Crystal record: CuZnO2 (Pmmn)

This crystal was modelled from MgZnO2 (Pmmn; itself made from MgO by substitution) by replacing Mg by Cu.

VASP relaxed the cell in PBEsol, with PBE PAW potentials (O, Cu, Zn), a 520 eV cutoff, Gaussian smearing of 0.1 eV. A copy was also relaxed with the machine-learned potential MACE-MPA-0.

Computing times, on virtual CPUs of a shared Intel Xeon server
Method | k-points | One run
PBEsol (VASP) | 13×9×6 | 2.8 min on 1 CPU
r2SCAN (VASP) | 13×9×6 | 8.5 min on 2 CPUs
MACE-MPA-0 | n/a | under 1 s on 1 CPU
One run is the wall time to compute the 8-atom cell from scratch, at fixed geometry with those k-points, plus any analysis of its bands, orbitals and charges, which differs between methods.

A machine-learned potential finds that this structure, once disturbed, distorts and gains at least 54 meV per atom. The density of states is a broadened average over interpolated bands, and can be 20% or more from the value at the Fermi level itself.

Method | Formation energy (eV/atom) | Volume per atom (Å³) | Density of states at E_F (states/eV per atom)
PBEsol | −0.888 | 9.49 | 0.72
MACE-MPA-0 | −0.949 | 9.92 | n/a

It has no band gap in PBEsol, and the states at the Fermi level are mainly Cu d and O p.

At 0 K, MACE-MPA-0 finds it unstable, with imaginary vibration at the zone centre (down to 133i cm⁻¹).

The crystal is orthorhombic (Pmmn). Its primitive cell in fractional coordinates:
a, b, c = 3.031, 4.143, 6.045 Å; α, β, γ = 90°, 90°, 90°
O 0 0.5 0.1258
O 0 0.5 0.623
O 0.5 0 0.8742
O 0.5 0 0.377
Cu 0 0 0.1246
Cu 0.5 0.5 0.8754
Zn 0 0 0.6272
Zn 0.5 0.5 0.3728